Relaxed structures: Rb2Zr3OF12

In Rb2Zr3OF12, one Rb atom in 4 (site 3 of 3) was replaced by K, Cs or Tl. All runs used one cell of 36 atoms, in which the atoms and the lattice relaxed.

Rb2Zr3OF12 (R-3m), relaxed in LDA (SIESTA):
{"group": "R-3m", "cell": {"a": 7.617, "c": 28.701}, "sites": [["F", "18f", 0, 0.3484, 0], ["F", "18h", 0.0086, 0.5043, 0.5908], ["F", "18h", 0.0475, 0.5237, 0.8696], ["F", "18h", 0.108, 0.554, 0.2585], ["O", "6c", 0, 0, 0.2879], ["Rb", "3a", 0, 0, 0], ["Rb", "3b", 0, 0, 0.5], ["Rb", "6c", 0, 0, 0.136], ["Zr", "18h", 0.0306, 0.5153, 0.9383]]}

K substituting for Rb (site 3 of 3) in Rb2Zr3OF12 (R-3m), 1 in 4, relaxed in PBEsol (Quantum ESPRESSO):
{"group": "R3m", "cell": {"a": 7.713, "c": 29.423}, "sites": [["F", "9b", 0.0072, 0.5036, 0.5911], ["F", "9b", 0.0437, 0.5219, 0.872], ["F", "9b", 0.1095, 0.5547, 0.2608], ["F", "9b", 0.1696, 0.3393, 0.7417], ["F", "9b", 0.192, 0.384, 0.4618], ["F", "9b", 0.2214, 0.4429, 0.0735], ["F", "18c", 0.0011, 0.3517, 0.0002], ["K", "3a", 0, 0, 0.8612], ["O", "3a", 0, 0, 0.287], ["O", "3a", 0, 0, 0.7125], ["Rb", "3a", 0, 0, 0.1373], ["Rb", "3a", 0, 0, 0.4996], ["Rb", "3a", 0, 0, 0.9983], ["Zr", "9b", 0.0311, 0.5155, 0.9392], ["Zr", "9b", 0.1825, 0.3649, 0.3944]]}

K substituting for Rb (site 3 of 3) in Rb2Zr3OF12 (R-3m), 1 in 4, relaxed in LDA (SIESTA):
{"group": "R3m", "cell": {"a": 7.612, "c": 28.349}, "sites": [["F", "9b", 0.0085, 0.5042, 0.5902], ["F", "9b", 0.0551, 0.5276, 0.8678], ["F", "9b", 0.1082, 0.5541, 0.2569], ["F", "9b", 0.172, 0.344, 0.7439], ["F", "9b", 0.19, 0.3801, 0.465], ["F", "9b", 0.2208, 0.4415, 0.0752], ["F", "18c", 0.0158, 0.3347, 0.3331], ["K", "3a", 0, 0, 0.1368], ["O", "3a", 0, 0, 0.2879], ["O", "3a", 0, 0, 0.7129], ["Rb", "3a", 0, 0, 0.0026], ["Rb", "3a", 0, 0, 0.5003], ["Rb", "3a", 0, 0, 0.8647], ["Zr", "9b", 0.0312, 0.5156, 0.9373], ["Zr", "9b", 0.1819, 0.3639, 0.3957]]}

Cs substituting for Rb (site 3 of 3) in Rb2Zr3OF12 (R-3m), 1 in 4, relaxed in PBEsol (Quantum ESPRESSO):
{"group": "R3m", "cell": {"a": 7.721, "c": 30.252}, "sites": [["Cs", "3a", 0, 0, 0.1379], ["F", "9b", 0.0052, 0.5026, 0.5928], ["F", "9b", 0.0348, 0.5174, 0.8753], ["F", "9b", 0.109, 0.5545, 0.2634], ["F", "9b", 0.1686, 0.3372, 0.7396], ["F", "9b", 0.189, 0.3779, 0.4585], ["F", "9b", 0.2213, 0.4427, 0.0713], ["F", "18c", 0.0016, 0.3521, 0.0002], ["O", "3a", 0, 0, 0.2878], ["O", "3a", 0, 0, 0.7114], ["Rb", "3a", 0, 0, 0.4989], ["Rb", "3a", 0, 0, 0.8614], ["Rb", "3a", 0, 0, 0.9982], ["Zr", "9b", 0.0305, 0.5153, 0.9408], ["Zr", "9b", 0.1823, 0.3645, 0.3927]]}

Cs substituting for Rb (site 3 of 3) in Rb2Zr3OF12 (R-3m), 1 in 4, relaxed in LDA (SIESTA):
{"group": "R3m", "cell": {"a": 7.62, "c": 29.211}, "sites": [["Cs", "3a", 0, 0, 0.1368], ["F", "9b", 0.0082, 0.5041, 0.5913], ["F", "9b", 0.0358, 0.5179, 0.872], ["F", "9b", 0.1075, 0.5537, 0.261], ["F", "9b", 0.1698, 0.3397, 0.7407], ["F", "9b", 0.1913, 0.3827, 0.4618], ["F", "9b", 0.2207, 0.4414, 0.0742], ["F", "18c", 0.0024, 0.3497, 0.0002], ["O", "3a", 0, 0, 0.288], ["O", "3a", 0, 0, 0.7109], ["Rb", "3a", 0, 0, 0.4985], ["Rb", "3a", 0, 0, 0.8628], ["Rb", "3a", 0, 0, 0.9974], ["Zr", "9b", 0.0299, 0.5149, 0.9395], ["Zr", "9b", 0.1821, 0.3641, 0.3941]]}

Tl substituting for Rb (site 3 of 3) in Rb2Zr3OF12 (R-3m), 1 in 4, relaxed in PBEsol (Quantum ESPRESSO):
{"group": "R3m", "cell": {"a": 7.716, "c": 29.718}, "sites": [["F", "9b", 0.0054, 0.5027, 0.5922], ["F", "9b", 0.0439, 0.522, 0.8731], ["F", "9b", 0.1097, 0.5549, 0.2617], ["F", "9b", 0.1692, 0.3384, 0.7414], ["F", "9b", 0.1897, 0.3793, 0.4607], ["F", "9b", 0.2215, 0.4429, 0.0726], ["F", "18c", 0.0006, 0.3515, 0.0003], ["O", "3a", 0, 0, 0.2878], ["O", "3a", 0, 0, 0.7124], ["Rb", "3a", 0, 0, 0.1376], ["Rb", "3a", 0, 0, 0.5003], ["Rb", "3a", 0, 0, 0.9963], ["Tl", "3a", 0, 0, 0.8591], ["Zr", "9b", 0.0312, 0.5156, 0.9397], ["Zr", "9b", 0.1822, 0.3644, 0.3937]]}

Tl substituting for Rb (site 3 of 3) in Rb2Zr3OF12 (R-3m), 1 in 4, relaxed in LDA (SIESTA):
{"group": "R3m", "cell": {"a": 7.616, "c": 28.657}, "sites": [["F", "9b", 0.0083, 0.5042, 0.5908], ["F", "9b", 0.0473, 0.5237, 0.8695], ["F", "9b", 0.1084, 0.5542, 0.2588], ["F", "9b", 0.1706, 0.3411, 0.7428], ["F", "9b", 0.1909, 0.3818, 0.4642], ["F", "9b", 0.2208, 0.4416, 0.0753], ["F", "18c", 0.0005, 0.3487, 0.0002], ["O", "3a", 0, 0, 0.288], ["O", "3a", 0, 0, 0.7121], ["Rb", "3a", 0, 0, 0.1358], ["Rb", "3a", 0, 0, 0.5003], ["Rb", "3a", 0, 0, 0.9963], ["Tl", "3a", 0, 0, 0.8623], ["Zr", "9b", 0.0306, 0.5153, 0.9382], ["Zr", "9b", 0.182, 0.3639, 0.3951]]}
